Tetragonal Al5GaSn from first principles

This crystal was modelled from Mg5GaSn (P4/mmm) by replacing Mg by Al.

r2SCAN: meta-GGA DFT (our DFT code), gave the structure
HSE06: hybrid DFT (our DFT code), relaxed for itself
PBEsol: plane-wave DFT (our DFT code), relaxed for itself
PET-OMAD-S: machine-learned potential, relaxed for itself

Computing times, on virtual CPUs of a shared AMD EPYC server
Method | k-points | One run
r2SCAN (our DFT code) | 8×8×6 | 46 s on 1 CPU
r2SCAN (VASP) | 8×8×6 | not given
PBEsol (our DFT code) | 8×8×6 | 28 s on 1 CPU
r2SCAN+SOC (our DFT code) | 8×8×6 | 64 s on 1 CPU
OFR2 (VASP) | 8×8×6 | not given
HSE06 (our DFT code) | 7×7×5 | 48 s on 2 CPUs
PET-OMAD-S | n/a | under 1 s on 1 CPU
One run is the wall time to compute the 7-atom cell from scratch, at fixed geometry with those k-points, plus any analysis of its bands, orbitals and charges, which differs between methods.

The cell's proportions changed by 27% as it relaxed. HSE06 tends to make a metal's bands too wide and its moments too large, so a GGA is often nearer to measurement. The density of states is a broadened average over interpolated bands, and can be 20% or more from the value at the Fermi level itself.

The crystal is tetragonal (P4/mmm). Its primitive cell in JSON:
{"lattice_angstrom": [[4.076, 0.0, 0.0], [0.0, 4.076, 0.0], [0.0, 0.0, 7.9715]], "species": ["Al", "Al", "Al", "Al", "Al", "Ga", "Sn"], "fractional": [[0.0, 0.0, 0.0], [0.0, 0.5, 0.2823], [0.0, 0.5, 0.7177], [0.5, 0.0, 0.2823], [0.5, 0.0, 0.7177], [0.0, 0.0, 0.5], [0.5, 0.5, 0.0]]}

Property | r2SCAN | HSE06 | PBEsol | PET-OMAD-S
Formation energy (eV/atom) | 0.199 | 0.172 | 0.135 | 0.133
Volume per atom (Å³) | 18.92 | 19.32 | 18.98 | 18.98
Bulk modulus (GPa) | n/a | 66 | n/a | 64
Density of states at E_F (states/eV per atom) | 0.39 | 0.33 | 0.42 | n/a
Highest phonon at Γ (cm⁻¹) | n/a | 267 | n/a | 262

It has no band gap in r2SCAN. It has none in HSE06 either.

At 0 K, PBEsol finds an imaginary vibration in a supercell of 126 atoms, which may only come from too few k-points. In r2SCAN it is unstable against its elements.